Relaxed structures: Nb3CN2

Films of Nb3CN2 were cut with (001) or (010) faces. Each has the bulk's composition, and bare surfaces. Indices refer to the conventional cell of the ordered crystal (Immm). On the cubic axes of the simpler crystal in which C and N aren't told apart, (001) is of the type {110} and (010) is of the type {100}. The in-plane lattice was held at the bulk's, and all atoms relaxed.

The (001) surface of Nb3CN2 (Immm), 9.5 Å film, relaxed in PBE (VASP):
12
Lattice="4.4234 0 0 0 3.1316 0 0 0 21.0069" pbc="T T F"
N 0 0 6.601
Nb 2.212 0 6.744
Nb 0 1.566 8.068
C 2.212 1.566 8.079
Nb 2.212 0 9.627
N 0 0 9.789
N 2.212 1.566 11.218
Nb 0 1.566 11.38
C 0 0 12.928
Nb 2.212 0 12.939
Nb 0 1.566 14.263
N 2.212 1.566 14.405

The (010) surface of Nb3CN2 (Immm), 8.8 Å film, relaxed in PBE (VASP):
24
Lattice="9.5251 0 0 0 3.1316 0 0 0 19.6352" pbc="T T F"
C 4.763 1.566 6.308
N 1.557 1.566 6.385
N 7.968 1.566 6.385
Nb 0 0 6.622
Nb 3.248 0 6.612
Nb 6.277 0 6.612
Nb 1.516 1.566 8.631
Nb 4.763 1.566 8.641
Nb 8.009 1.566 8.631
N 3.162 0 8.712
N 6.363 0 8.712
C 0 0 8.754
N 1.6 1.566 10.923
C 4.763 1.566 10.881
N 7.925 1.566 10.923
Nb 0 0 10.994
Nb 3.247 0 11.004
Nb 6.279 0 11.004
Nb 1.515 1.566 13.024
Nb 4.763 1.566 13.013
Nb 8.01 1.566 13.024
N 3.206 0 13.25
N 6.319 0 13.25
C 0 0 13.328
